Relaxed structures: Mg2Sn3O8

In Mg2Sn3O8, one Mg atom in 4 (6-fold site) was replaced by Li, Au or Bi. All runs used one cell of 26 atoms, in which the atoms and the lattice relaxed.

Mg2Sn3O8 (P63mc), relaxed in r2SCAN (VASP):
{"group": "P6_3mc", "cell": {"a": 6.254, "c": 9.307}, "sites": [["Mg", "2b", "1/3", "2/3", 0.5307], ["Mg", "2b", "1/3", "2/3", 0.9036], ["O", "2a", 0, 0, 0.3593], ["O", "2b", "1/3", "2/3", 0.1239], ["O", "6c", 0.0365, 0.5182, 0.3721], ["O", "6c", 0.1697, 0.3393, 0.6421], ["Sn", "6c", 0.1644, 0.3289, 0.2444]]}

Li substituting for Mg (6-fold site) in Mg2Sn3O8 (P63mc), 1 in 4, spin-polarized, relaxed in r2SCAN (VASP):
{"group": "P3m1", "cell": {"a": 6.274, "c": 9.285}, "sites": [["Li", "1b", "1/3", "2/3", 0.5405], ["Mg", "1b", "1/3", "2/3", 0.9017], ["Mg", "1c", "2/3", "1/3", 0.0311], ["Mg", "1c", "2/3", "1/3", 0.4102], ["O", "1a", 0, 0, 0.3582], ["O", "1a", 0, 0, 0.864], ["O", "1b", "1/3", "2/3", 0.1231], ["O", "1c", "2/3", "1/3", 0.6272], ["O", "3d", 0.0256, 0.5128, 0.3641], ["O", "3d", 0.1679, 0.3358, 0.6438], ["O", "3d", 0.3336, 0.1668, 0.1377], ["O", "3d", 0.5181, 0.0362, 0.8734], ["Sn", "3d", 0.1653, 0.3305, 0.2453], ["Sn", "3d", 0.3281, 0.164, 0.746]]}

Li substituting for Mg (6-fold site) in Mg2Sn3O8 (P63mc), 1 in 4, spin-polarized, relaxed in PBE (VASP):
{"group": "P3m1", "cell": {"a": 6.339, "c": 9.487}, "sites": [["Li", "1b", "1/3", "2/3", 0.5442], ["Mg", "1b", "1/3", "2/3", 0.9026], ["Mg", "1c", "2/3", "1/3", 0.0307], ["Mg", "1c", "2/3", "1/3", 0.4106], ["O", "1a", 0, 0, 0.3568], ["O", "1a", 0, 0, 0.8637], ["O", "1b", "1/3", "2/3", 0.1224], ["O", "1c", "2/3", "1/3", 0.6269], ["O", "3d", 0.0251, 0.5126, 0.3626], ["O", "3d", 0.1681, 0.3362, 0.6451], ["O", "3d", 0.3339, 0.1669, 0.1376], ["O", "3d", 0.5181, 0.0361, 0.8735], ["Sn", "3d", 0.1652, 0.3305, 0.2445], ["Sn", "3d", 0.3279, 0.1639, 0.7465]]}

Au substituting for Mg (6-fold site) in Mg2Sn3O8 (P63mc), 1 in 4, spin-polarized, relaxed in r2SCAN (VASP):
{"group": "P3m1", "cell": {"a": 6.289, "c": 9.621}, "sites": [["Au", "1b", "1/3", "2/3", 0.5303], ["Mg", "1b", "1/3", "2/3", 0.9095], ["Mg", "1c", "2/3", "1/3", 0.0358], ["Mg", "1c", "2/3", "1/3", 0.4168], ["O", "1a", 0, 0, 0.348], ["O", "1a", 0, 0, 0.8683], ["O", "1b", "1/3", "2/3", 0.1216], ["O", "1c", "2/3", "1/3", 0.6346], ["O", "3d", 0.0223, 0.5112, 0.3539], ["O", "3d", 0.1604, 0.3208, 0.6525], ["O", "3d", 0.3318, 0.1659, 0.1327], ["O", "3d", 0.5173, 0.0347, 0.8763], ["Sn", "3d", 0.1635, 0.3271, 0.2355], ["Sn", "3d", 0.329, 0.1645, 0.7565]]}

Au substituting for Mg (6-fold site) in Mg2Sn3O8 (P63mc), 1 in 4, spin-polarized, relaxed in PBE (VASP):
{"group": "P3m1", "cell": {"a": 6.359, "c": 9.769}, "sites": [["Au", "1b", "1/3", "2/3", 0.5299], ["Mg", "1b", "1/3", "2/3", 0.9095], ["Mg", "1c", "2/3", "1/3", 0.0352], ["Mg", "1c", "2/3", "1/3", 0.4161], ["O", "1a", 0, 0, 0.3486], ["O", "1a", 0, 0, 0.8666], ["O", "1b", "1/3", "2/3", 0.1218], ["O", "1c", "2/3", "1/3", 0.633], ["O", "3d", 0.0235, 0.5117, 0.3558], ["O", "3d", 0.1611, 0.3222, 0.6511], ["O", "3d", 0.3334, 0.1667, 0.1345], ["O", "3d", 0.5173, 0.0346, 0.876], ["Sn", "3d", 0.1635, 0.3269, 0.2363], ["Sn", "3d", 0.3292, 0.1646, 0.7551]]}

Bi substituting for Mg (6-fold site) in Mg2Sn3O8 (P63mc), 1 in 4, relaxed in r2SCAN (VASP):
{"group": "P3m1", "cell": {"a": 6.339, "c": 9.892}, "sites": [["Bi", "1b", "1/3", "2/3", 0.5318], ["Mg", "1b", "1/3", "2/3", 0.9187], ["Mg", "1c", "2/3", "1/3", 0.036], ["Mg", "1c", "2/3", "1/3", 0.4094], ["O", "1a", 0, 0, 0.3401], ["O", "1a", 0, 0, 0.8645], ["O", "1b", "1/3", "2/3", 0.1226], ["O", "1c", "2/3", "1/3", 0.6361], ["O", "3d", 0.0233, 0.5116, 0.3521], ["O", "3d", 0.1604, 0.3208, 0.6574], ["O", "3d", 0.3344, 0.1672, 0.1315], ["O", "3d", 0.5161, 0.0321, 0.878], ["Sn", "3d", 0.1629, 0.3257, 0.2292], ["Sn", "3d", 0.3315, 0.1657, 0.761]]}

Bi substituting for Mg (6-fold site) in Mg2Sn3O8 (P63mc), 1 in 4, relaxed in PBE (VASP):
{"group": "P3m1", "cell": {"a": 6.408, "c": 10.026}, "sites": [["Bi", "1b", "1/3", "2/3", 0.5308], ["Mg", "1b", "1/3", "2/3", 0.9178], ["Mg", "1c", "2/3", "1/3", 0.0357], ["Mg", "1c", "2/3", "1/3", 0.408], ["O", "1a", 0, 0, 0.3407], ["O", "1a", 0, 0, 0.8637], ["O", "1b", "1/3", "2/3", 0.1222], ["O", "1c", "2/3", "1/3", 0.6352], ["O", "3d", 0.0239, 0.5119, 0.3541], ["O", "3d", 0.1608, 0.3215, 0.6568], ["O", "3d", 0.3354, 0.1677, 0.1326], ["O", "3d", 0.5161, 0.0323, 0.8777], ["Sn", "3d", 0.1627, 0.3255, 0.2298], ["Sn", "3d", 0.3315, 0.1657, 0.76]]}
